Relaxed structures: SnGe3O8

In SnGe3O8, one O atom in 32 (site 3 of 4) was replaced by N, F or P. All runs used one cell of 48 atoms, in which the atoms and the lattice relaxed.

SnGe3O8 (Pmmm), relaxed in HSE06:
{"group": "Pmmm", "cell": {"a": 2.947, "b": 6.351, "c": 6.398}, "sites": [["Ge", "1a", 0, 0, 0], ["Ge", "1f", 0.5, 0.5, 0], ["Ge", "1g", 0, 0.5, 0.5], ["O", "2m", 0, 0.3077, 0], ["O", "2n", 0, 0.2096, 0.5], ["O", "2s", 0.5, 0, 0.1827], ["O", "2t", 0.5, 0.5, 0.3064], ["Sn", "1d", 0.5, 0, 0.5]]}

N substituting for O (site 3 of 4) in SnGe3O8 (Pmmm), 1 in 32, spin-polarized, relaxed in r2SCAN:
{"group": "Fmm2", "cell": {"a": 11.846, "b": 12.821, "c": 12.738}, "sites": [["Ge", "4a", 0, 0, 0.0031], ["Ge", "4a", 0, 0, 0.4995], ["Ge", "8b", 0.25, 0.25, 0.25], ["Ge", "8c", 0, 0.2494, 0.2495], ["Ge", "8d", 0.2499, 0, 0.4994], ["Ge", "16e", 0.1252, 0.2498, 0.5], ["N", "4a", 0, 0, 0.8571], ["O", "4a", 0, 0, 0.1462], ["O", "4a", 0, 0, 0.355], ["O", "4a", 0, 0, 0.643], ["O", "8b", 0.25, 0.25, 0.0964], ["O", "8b", 0.25, 0.25, 0.4036], ["O", "8c", 0, 0.2493, 0.9036], ["O", "8c", 0, 0.25, 0.5962], ["O", "8d", 0.2493, 0, 0.1447], ["O", "8d", 0.2496, 0, 0.3548], ["O", "16e", 0.1248, 0.159, 0.7496], ["O", "16e", 0.125, 0.1583, 0.25], ["O", "16e", 0.1251, 0.097, 0.4996], ["O", "16e", 0.1257, 0.0975, 0.0013], ["Sn", "8d", 0.1252, 0, 0.2507], ["Sn", "8d", 0.1256, 0, 0.7482]]}

N substituting for O (site 3 of 4) in SnGe3O8 (Pmmm), 1 in 32, spin-polarized, relaxed in PBEsol:
{"group": "Fmm2", "cell": {"a": 11.899, "b": 12.871, "c": 12.777}, "sites": [["Ge", "4a", 0, 0, 0.0024], ["Ge", "4a", 0, 0, 0.4998], ["Ge", "8b", 0.25, 0.25, 0.2499], ["Ge", "8c", 0, 0.2494, 0.2495], ["Ge", "8d", 0.2496, 0, 0.4997], ["Ge", "16e", 0.1251, 0.2496, 0.4999], ["N", "4a", 0, 0, 0.8573], ["O", "4a", 0, 0, 0.1461], ["O", "4a", 0, 0, 0.3547], ["O", "4a", 0, 0, 0.6436], ["O", "8b", 0.25, 0.25, 0.0961], ["O", "8b", 0.25, 0.25, 0.4036], ["O", "8c", 0, 0.2495, 0.9036], ["O", "8c", 0, 0.2498, 0.0959], ["O", "8d", 0.2492, 0, 0.3548], ["O", "8d", 0.2499, 0, 0.1453], ["O", "16e", 0.1249, 0.1592, 0.7492], ["O", "16e", 0.125, 0.1584, 0.2498], ["O", "16e", 0.125, 0.0968, 0.4997], ["O", "16e", 0.1259, 0.0972, 0.0013], ["Sn", "8d", 0.1252, 0, 0.2505], ["Sn", "8d", 0.1252, 0, 0.7494]]}

N substituting for O (site 3 of 4) in SnGe3O8 (Pmmm), 1 in 32, spin-polarized, relaxed in r2SCAN+rVV10:
{"group": "Fmm2", "cell": {"a": 11.838, "b": 12.781, "c": 12.7}, "sites": [["Ge", "4a", 0, 0, 0.0031], ["Ge", "4a", 0, 0, 0.4995], ["Ge", "8b", 0.25, 0.25, 0.25], ["Ge", "8c", 0, 0.2494, 0.2495], ["Ge", "8d", 0.25, 0, 0.4994], ["Ge", "16e", 0.1252, 0.2498, 0.5], ["N", "4a", 0, 0, 0.8572], ["O", "4a", 0, 0, 0.1462], ["O", "4a", 0, 0, 0.3551], ["O", "4a", 0, 0, 0.6429], ["O", "8b", 0.25, 0.25, 0.0966], ["O", "8b", 0.25, 0.25, 0.4034], ["O", "8c", 0, 0.2493, 0.9034], ["O", "8c", 0, 0.25, 0.5963], ["O", "8d", 0.2493, 0, 0.1446], ["O", "8d", 0.2496, 0, 0.3549], ["O", "16e", 0.1248, 0.1589, 0.7496], ["O", "16e", 0.125, 0.1583, 0.25], ["O", "16e", 0.1251, 0.0972, 0.4996], ["O", "16e", 0.1257, 0.0977, 0.0013], ["Sn", "8d", 0.1252, 0, 0.2507], ["Sn", "8d", 0.1256, 0, 0.7482]]}

N substituting for O (site 3 of 4) in SnGe3O8 (Pmmm), 1 in 32, spin-polarized, relaxed in HSE06:
{"group": "Fmm2", "cell": {"a": 11.809, "b": 12.809, "c": 12.733}, "sites": [["Ge", "4a", 0, 0, 0.0033], ["Ge", "4a", 0, 0, 0.4995], ["Ge", "8b", 0.25, 0.25, 0.2501], ["Ge", "8c", 0, 0.2494, 0.2495], ["Ge", "8d", 0.2499, 0, 0.9993], ["Ge", "16e", 0.1252, 0.2499, 0.5001], ["N", "4a", 0, 0, 0.8567], ["O", "4a", 0, 0, 0.1465], ["O", "4a", 0, 0, 0.3549], ["O", "4a", 0, 0, 0.6431], ["O", "8b", 0.25, 0.25, 0.0963], ["O", "8b", 0.25, 0.25, 0.4038], ["O", "8c", 0, 0.2493, 0.9038], ["O", "8c", 0, 0.25, 0.596], ["O", "8d", 0.2492, 0, 0.1448], ["O", "8d", 0.2497, 0, 0.3546], ["O", "16e", 0.1248, 0.1591, 0.7497], ["O", "16e", 0.125, 0.1585, 0.25], ["O", "16e", 0.1252, 0.0969, 0.4996], ["O", "16e", 0.1256, 0.0973, 0.0012], ["Sn", "8d", 0.1252, 0, 0.2508], ["Sn", "8d", 0.1258, 0, 0.7479]]}

F substituting for O (site 3 of 4) in SnGe3O8 (Pmmm), 1 in 32, relaxed in r2SCAN:
{"group": "Fmm2", "cell": {"a": 11.893, "b": 12.826, "c": 12.855}, "sites": [["F", "4a", 0, 0, 0.6483], ["Ge", "4a", 0, 0, 0.0011], ["Ge", "4a", 0, 0, 0.4879], ["Ge", "8b", 0.25, 0.25, 0.249], ["Ge", "8c", 0, 0.2498, 0.2495], ["Ge", "8d", 0.2474, 0, 0.5022], ["Ge", "16e", 0.1247, 0.2489, 0.9998], ["O", "4a", 0, 0, 0.1433], ["O", "4a", 0, 0, 0.3486], ["O", "4a", 0, 0, 0.8562], ["O", "8b", 0.25, 0.25, 0.0957], ["O", "8b", 0.25, 0.25, 0.4032], ["O", "8c", 0, 0.2485, 0.096], ["O", "8c", 0, 0.2492, 0.9032], ["O", "8d", 0.2439, 0, 0.3577], ["O", "8d", 0.2455, 0, 0.6465], ["O", "16e", 0.1216, 0.0961, 0.502], ["O", "16e", 0.1238, 0.1569, 0.7487], ["O", "16e", 0.1253, 0.1587, 0.2492], ["O", "16e", 0.1262, 0.096, 0.9999], ["Sn", "8d", 0.1255, 0, 0.2456], ["Sn", "8d", 0.1291, 0, 0.7598]]}

F substituting for O (site 3 of 4) in SnGe3O8 (Pmmm), 1 in 32, relaxed in PBEsol:
{"group": "Fmm2", "cell": {"a": 11.946, "b": 12.865, "c": 12.902}, "sites": [["F", "4a", 0, 0, 0.6484], ["Ge", "4a", 0, 0, 0.0012], ["Ge", "4a", 0, 0, 0.4879], ["Ge", "8b", 0.25, 0.25, 0.249], ["Ge", "8c", 0, 0.2498, 0.2495], ["Ge", "8d", 0.2474, 0, 0.5023], ["Ge", "16e", 0.1247, 0.2489, 0.9998], ["O", "4a", 0, 0, 0.1436], ["O", "4a", 0, 0, 0.3483], ["O", "4a", 0, 0, 0.856], ["O", "8b", 0.25, 0.25, 0.0956], ["O", "8b", 0.25, 0.25, 0.4032], ["O", "8c", 0, 0.2484, 0.0959], ["O", "8c", 0, 0.2491, 0.9033], ["O", "8d", 0.2437, 0, 0.3575], ["O", "8d", 0.2453, 0, 0.6469], ["O", "16e", 0.1216, 0.0959, 0.502], ["O", "16e", 0.1238, 0.1569, 0.7486], ["O", "16e", 0.1253, 0.1588, 0.2492], ["O", "16e", 0.1262, 0.0958, 0.9998], ["Sn", "8d", 0.1255, 0, 0.2455], ["Sn", "8d", 0.1292, 0, 0.7601]]}

F substituting for O (site 3 of 4) in SnGe3O8 (Pmmm), 1 in 32, relaxed in r2SCAN+rVV10:
{"group": "Fmm2", "cell": {"a": 11.886, "b": 12.785, "c": 12.813}, "sites": [["F", "4a", 0, 0, 0.648], ["Ge", "4a", 0, 0, 0.0011], ["Ge", "4a", 0, 0, 0.4883], ["Ge", "8b", 0.25, 0.25, 0.249], ["Ge", "8c", 0, 0.2498, 0.2494], ["Ge", "8d", 0.2475, 0, 0.5022], ["Ge", "16e", 0.1247, 0.2489, 0.9998], ["O", "4a", 0, 0, 0.1432], ["O", "4a", 0, 0, 0.3488], ["O", "4a", 0, 0, 0.8563], ["O", "8b", 0.25, 0.25, 0.0959], ["O", "8b", 0.25, 0.25, 0.4029], ["O", "8c", 0, 0.2484, 0.0962], ["O", "8c", 0, 0.2492, 0.9029], ["O", "8d", 0.2439, 0, 0.3578], ["O", "8d", 0.2455, 0, 0.6464], ["O", "16e", 0.1216, 0.0963, 0.5021], ["O", "16e", 0.1238, 0.1568, 0.7485], ["O", "16e", 0.1253, 0.1586, 0.2492], ["O", "16e", 0.1262, 0.0962, 0.9998], ["Sn", "8d", 0.1254, 0, 0.2456], ["Sn", "8d", 0.1291, 0, 0.7598]]}

P substituting for O (site 3 of 4) in SnGe3O8 (Pmmm), 1 in 32, relaxed in r2SCAN:
48
Lattice="6.0371 -0.1183 -6.4628 6.0371 0.1183 6.4628 -6.0371 -6.4215 -0.1168" pbc="T T T"
Ge 0 -6.519 -6.316
O 3.004 -3.435 -5.182
O 0 -6.39 -4.478
Ge 0 -3.616 -3.491
O 1.732 -1.952 -3.461
O 1.536 -4.565 -3.257
Ge 3.064 -3.227 -3.306
O 4.563 -2.039 -3.33
O 4.555 -4.561 -3.238
Ge 4.519 -0.111 -3.159
Ge 7.555 -0.111 -3.159
O 3.022 -0.092 -1.971
O 9.052 -0.092 -1.971
O 6.037 -0.092 -1.947
P 0 -2.325 -1.726
O 3.051 -3.217 -1.442
O 6.037 -3.135 -1.432
O -4.596 -5.232 -0.202
O -1.487 -5.226 -0.151
O 1.487 -5.226 -0.151
O 4.596 -5.232 -0.202
Ge -3.034 -6.375 -0.116
Ge 3.035 -6.375 -0.116
Sn 4.519 -3.188 -0.113
Sn 7.556 -3.188 -0.113
Sn -1.533 -3.17 -0.029
Sn 1.534 -3.17 -0.029
Ge 6.037 -0.001 0.013
O 4.513 -1.155 0.061
O 7.562 -1.155 0.061
O 1.553 -1.109 0.265
O 10.521 -1.109 0.265
O 6.037 -3.245 1.23
O 0 -3.267 1.32
O 3.034 -3.316 1.281
O 0 -6.362 1.929
O -3.08 -6.227 1.856
O 3.081 -6.227 1.856
O 4.306 -1.834 3.002
O 1.475 -1.921 3.133
Ge 4.41 0.028 3.095
Ge 7.665 0.028 3.095
O 1.483 -4.442 3.225
O 4.502 -4.446 3.206
Ge 0 -3.207 3.17
Ge 2.973 -3.108 3.157
O 6.037 -0.56 4.578
O 2.987 -3.099 5.021

P substituting for O (site 3 of 4) in SnGe3O8 (Pmmm), 1 in 32, relaxed in PBEsol:
48
Lattice="6.0573 -0.1212 -6.4849 6.0573 0.1212 6.4849 -6.0573 -6.4396 -0.1196" pbc="T T T"
Ge 0 -6.538 -6.34
O 3.012 -3.447 -5.206
O 0 -6.401 -4.492
Ge 0 -3.616 -3.509
O 1.712 -1.972 -3.464
O 1.545 -4.574 -3.265
Ge 3.071 -3.244 -3.319
O 4.575 -2.051 -3.346
O 4.569 -4.575 -3.249
Ge 4.533 -0.113 -3.168
Ge 7.581 -0.113 -3.168
O 3.029 -0.099 -1.979
O 6.057 -0.093 -1.954
O 9.086 -0.099 -1.979
P 0 -2.322 -1.736
O 3.058 -3.228 -1.447
O 6.057 -3.136 -1.439
O -4.61 -5.246 -0.213
O -1.492 -5.242 -0.154
O 1.492 -5.242 -0.154
O 4.61 -5.246 -0.213
Ge -3.045 -6.391 -0.118
Ge 3.045 -6.391 -0.118
Sn 4.533 -3.196 -0.12
Sn 7.582 -3.196 -0.12
Sn -1.536 -3.176 -0.033
Sn 1.537 -3.176 -0.033
Ge 6.057 -0.001 0.015
O 4.527 -1.158 0.065
O 7.588 -1.158 0.065
O 1.554 -1.109 0.274
O 10.561 -1.109 0.274
O 6.057 -3.258 1.221
O 0 -3.283 1.319
O 3.046 -3.326 1.279
O 0 -6.378 1.933
O -3.09 -6.247 1.863
O 3.09 -6.247 1.863
O 4.346 -1.851 3.021
O 1.482 -1.93 3.139
Ge 4.429 0.029 3.11
Ge 7.686 0.029 3.11
O 1.489 -4.453 3.236
O 4.513 -4.453 3.219
Ge 0 -3.215 3.177
Ge 2.986 -3.123 3.166
O 6.057 -0.547 4.592
O 3 -3.107 5.038

P substituting for O (site 3 of 4) in SnGe3O8 (Pmmm), 1 in 32, relaxed in r2SCAN+rVV10:
48
Lattice="6.0294 -0.122 -6.4403 6.0294 0.122 6.4403 -6.0294 -6.4019 -0.1204" pbc="T T T"
Ge 0 -6.502 -6.302
O 3.001 -3.436 -5.164
O 0 -6.367 -4.467
Ge 0 -3.611 -3.477
O 1.725 -1.947 -3.457
Ge 3.058 -3.22 -3.297
O 4.556 -2.035 -3.325
O 1.536 -4.555 -3.242
O 4.55 -4.553 -3.223
Ge 4.513 -0.115 -3.147
Ge 7.546 -0.115 -3.147
O 3.017 -0.099 -1.962
O 9.042 -0.099 -1.962
O 6.03 -0.098 -1.937
P 0 -2.315 -1.724
O 3.046 -3.203 -1.44
O 6.03 -3.119 -1.43
O -4.59 -5.215 -0.213
O -1.485 -5.209 -0.16
O 1.485 -5.209 -0.16
O 4.591 -5.215 -0.213
Ge -3.031 -6.355 -0.118
Ge 3.031 -6.355 -0.118
Sn 4.513 -3.178 -0.113
Sn 7.546 -3.178 -0.113
Sn -1.531 -3.16 -0.032
Sn 1.531 -3.16 -0.032
Ge 6.03 -0.002 0.016
O 4.505 -1.153 0.066
O 7.554 -1.153 0.066
O 1.55 -1.107 0.27
O 10.509 -1.107 0.27
O 6.03 -3.236 1.225
O 0 -3.265 1.314
O 3.029 -3.314 1.276
O -3.077 -6.201 1.844
O 3.077 -6.201 1.844
O 0 -6.337 1.911
O 4.304 -1.825 2.983
Ge 2.972 -3.098 3.143
O 1.474 -1.913 3.115
Ge 4.407 0.034 3.086
Ge 7.652 0.034 3.086
O 1.48 -4.431 3.218
O 4.494 -4.433 3.198
Ge 0 -3.196 3.158
O 6.03 -0.542 4.557
O 2.984 -3.081 5

P substituting for O (site 3 of 4) in SnGe3O8 (Pmmm), 1 in 32, relaxed in HSE06:
48
Lattice="6.0144 -0.1113 -6.461 6.0144 0.1113 6.461 -6.0144 -6.4144 -0.1099" pbc="T T T"
Ge 0 -6.506 -6.305
O 2.993 -3.416 -5.18
O 0 -6.385 -4.469
Ge 0 -3.599 -3.486
O 1.724 -1.951 -3.448
O 1.528 -4.553 -3.257
Ge 3.054 -3.22 -3.3
O 4.546 -2.033 -3.32
O 4.534 -4.548 -3.237
Ge 4.501 -0.106 -3.16
Ge 7.528 -0.106 -3.16
O 3.01 -0.085 -1.975
O 6.015 -0.083 -1.953
O 9.019 -0.085 -1.975
P 0 -2.317 -1.713
O 3.04 -3.214 -1.435
O 6.015 -3.141 -1.425
O -4.579 -5.227 -0.188
O 4.579 -5.227 -0.188
Ge -3.025 -6.37 -0.114
Ge 3.025 -6.37 -0.114
O -1.485 -5.225 -0.142
O 1.486 -5.225 -0.142
Sn 4.502 -3.185 -0.109
Sn 7.527 -3.185 -0.109
Sn -1.526 -3.17 -0.025
Sn 1.526 -3.17 -0.025
Ge 6.015 -0.002 0.007
O 4.498 -1.154 0.055
O 7.531 -1.154 0.055
O 1.545 -1.105 0.253
O 10.484 -1.105 0.253
O 6.015 -3.237 1.233
O 0 -3.26 1.325
O 3.021 -3.304 1.281
O 0 -6.357 1.942
O -3.071 -6.234 1.868
O 3.071 -6.234 1.868
O 4.291 -1.839 3.013
O 1.469 -1.921 3.141
Ge 4.394 0.02 3.096
Ge 7.635 0.02 3.096
O 1.481 -4.436 3.224
O 4.486 -4.442 3.204
Ge 0 -3.207 3.174
Ge 2.961 -3.109 3.161
O 6.015 -0.565 4.575
O 2.975 -3.103 5.026
